Relaxed structures: WPt

Superlattices of WPt and WIr were built with (100) interfaces. Each has n planes of Pt and then n of Ir, and n was varied. Each stands free: its atoms and lattice relaxed, so the two kinds of layer share one in-plane lattice. The two pure crystals are given unstrained, in the same structure.

WPt (Pmma), relaxed in LAK (VASP):
{"group": "Pmma", "cell": {"a": 4.506, "b": 2.754, "c": 5.007}, "sites": [["Pt", "2f", 0.25, 0.5, 0.3362], ["W", "2e", 0.25, 0, 0.8393]]}

W2IrPt (Pmm2), 1 + 1 superlattice, relaxed in r2SCAN (VASP):
{"group": "Pmm2", "cell": {"a": 2.757, "b": 4.472, "c": 4.899}, "sites": [["Ir", "1c", 0.5, 0, 0.3292], ["Pt", "1d", 0.5, 0.5, 0.6702], ["W", "1a", 0, 0, 0.8319], ["W", "1b", 0, 0.5, 0.1687]]}

W2IrPt (Pmm2), 1 + 1 superlattice, relaxed in PBEsol (VASP):
{"group": "Pmm2", "cell": {"a": 2.746, "b": 4.452, "c": 4.869}, "sites": [["Ir", "1c", 0.5, 0, 0.3295], ["Pt", "1d", 0.5, 0.5, 0.6701], ["W", "1a", 0, 0, 0.8312], ["W", "1b", 0, 0.5, 0.1692]]}

W2IrPt (Pmm2), 1 + 1 superlattice, relaxed in LAK (VASP):
{"group": "Pmm2", "cell": {"a": 2.77, "b": 4.483, "c": 4.923}, "sites": [["Ir", "1c", 0.5, 0, 0.3266], ["Pt", "1d", 0.5, 0.5, 0.672], ["W", "1a", 0, 0, 0.8335], ["W", "1b", 0, 0.5, 0.1679]]}

W2IrPt (P2/m), 2 + 2 superlattice, relaxed in PBEsol (VASP):
{"group": "P2/m", "cell": {"a": 4.87, "b": 2.744, "c": 8.914, "beta": 90.04}, "sites": [["Ir", "2n", 0.3259, 0.5, 0.3748], ["Pt", "2n", 0.3326, 0.5, 0.8755], ["W", "2m", 0.1664, 0, 0.1292], ["W", "2m", 0.173, 0, 0.6213]]}

W2IrPt (Pmm2), 3 + 3 superlattice, relaxed in r2SCAN (VASP):
{"group": "Pmm2", "cell": {"a": 2.76, "b": 13.423, "c": 4.897}, "sites": [["Ir", "1c", 0.5, 0, 0.6769], ["Ir", "2h", 0.5, 0.1666, 0.3262], ["Pt", "1d", 0.5, 0.5, 0.3336], ["Pt", "2h", 0.5, 0.3334, 0.6683], ["W", "1a", 0, 0, 0.1724], ["W", "1b", 0, 0.5, 0.8364], ["W", "2g", 0, 0.1635, 0.8285], ["W", "2g", 0, 0.3299, 0.1673]]}

W2IrPt (Pmm2), 3 + 3 superlattice, relaxed in PBEsol (VASP):
{"group": "Pmm2", "cell": {"a": 2.749, "b": 13.364, "c": 4.866}, "sites": [["Ir", "1c", 0.5, 0, 0.6762], ["Ir", "2h", 0.5, 0.1667, 0.3268], ["Pt", "1d", 0.5, 0.5, 0.3331], ["Pt", "2h", 0.5, 0.3334, 0.6684], ["W", "1a", 0, 0, 0.1728], ["W", "1b", 0, 0.5, 0.8352], ["W", "2g", 0, 0.1636, 0.8283], ["W", "2g", 0, 0.3301, 0.168]]}

W2IrPt (P2/m), 4 + 4 superlattice, relaxed in r2SCAN (VASP):
{"group": "P2/m", "cell": {"a": 4.894, "b": 2.762, "c": 17.899, "beta": 90.06}, "sites": [["Ir", "2n", 0.3227, 0.5, 0.562], ["Ir", "2n", 0.3259, 0.5, 0.3127], ["Pt", "2n", 0.3326, 0.5, 0.8123], ["Pt", "2n", 0.3334, 0.5, 0.0629], ["W", "2m", 0.1648, 0, 0.9373], ["W", "2m", 0.1661, 0, 0.1907], ["W", "2m", 0.1724, 0, 0.6844], ["W", "2m", 0.1724, 0, 0.4373]]}

W2IrPt (P2/m), 4 + 4 superlattice, relaxed in PBEsol (VASP):
{"group": "P2/m", "cell": {"a": 4.863, "b": 2.75, "c": 17.82, "beta": 90.04}, "sites": [["Ir", "2n", 0.3238, 0.5, 0.5621], ["Ir", "2n", 0.3259, 0.5, 0.3127], ["Pt", "2n", 0.3327, 0.5, 0.0628], ["Pt", "2n", 0.3328, 0.5, 0.8123], ["W", "2m", 0.166, 0, 0.9372], ["W", "2m", 0.1665, 0, 0.1906], ["W", "2m", 0.1724, 0, 0.4375], ["W", "2m", 0.173, 0, 0.6846]]}

WIr (Pmma), relaxed in LAK (VASP):
{"group": "Pmma", "cell": {"a": 4.47, "b": 2.785, "c": 4.853}, "sites": [["Ir", "2f", 0.25, 0.5, 0.3206], ["W", "2e", 0.25, 0, 0.8283]]}
